Crystal record: ScRhCuSi (F-43m)

This crystal was derived from ScRhCuAl (F-43m) by replacing Al by Si.

The geometry is from r2SCAN (our DFT code, 500 eV cutoff) under symmetry constraints. Values from the hybrid HSE06 (our DFT code) follow a separate relaxation.

Computing times, on virtual CPUs of a shared AMD EPYC server
Method | k-points | One run
r2SCAN (our DFT code) | 10×10×10 | 26 s on 1 CPU
OFR2 (VASP) | 10×10×10 | not given
LAK (VASP) | 10×10×10 | not given
HSE06 (our DFT code) | 8×8×8 | 41 s on 2 CPUs
One run is the wall time to compute the 4-atom cell from scratch, at fixed geometry with those k-points, plus any analysis of its bands, orbitals and charges, which differs between methods.

A machine-learned potential finds that this structure, once disturbed, distorts and gains at least 68 meV per atom. The plasma energy is the unscreened one, from the bands' slopes on the Fermi surface, which was sampled on a fine grid of its own, and not on the k-mesh. It is not the plasmon's energy, which is shifted by transitions between bands. Among metals that have been measured, Drude fits to optical data mostly come within 10% of such values for simple and noble metals. They are up to about 40% lower for transition metals and their compounds, and lower still for strongly correlated ones. The product ρλ of resistivity and mean free path follows from the Fermi surface alone, which was sampled on a fine grid of its own, and not on the k-mesh. It assumes one mean free path λ for all electrons, and gives neither ρ nor λ by itself. The smaller it is, the less resistivity a thin film's or wire's surfaces add. As a guide to real films it is rough: among metals that have been measured, fits to resistivity against thickness match it for some, and are larger for most, at times tenfold. HSE06 tends to make a metal's bands too wide and its moments too large, so a GGA is often nearer to measurement.

data_ScRhCuSi
_symmetry_space_group_name_H-M 'F-43m'
_symmetry_Int_Tables_number 216
_cell_length_a 6.098
_cell_length_b 6.098
_cell_length_c 6.098
_cell_angle_alpha 90
_cell_angle_beta 90
_cell_angle_gamma 90
loop_
_atom_site_label
_atom_site_fract_x
_atom_site_fract_y
_atom_site_fract_z
Si1 0 0 0.5
Sc1 0 0 0
Cu1 0.25 0.25 0.75
Rh1 0.25 0.25 0.25

Method | Formation energy (eV/atom) | Volume per atom (Å³) | Drude plasma energy (mean over directions), in eV | Resistivity times mean free path, ρλ (mean over directions), in 10⁻¹⁶ Ω m²
r2SCAN | −0.638 | 14.17 | 4.47 | 11.85
HSE06 | −0.727 | 14.27 | n/a | n/a

It has no band gap in r2SCAN, and the states at the Fermi level are mainly Sc d, Rh d and Si p. It has none in HSE06 either.

At 0 K, PBEsol in our DFT code finds no imaginary vibration at the zone centre, though the machine-learned potential PET-OMAD-S finds a vibration that is very soft or unstable.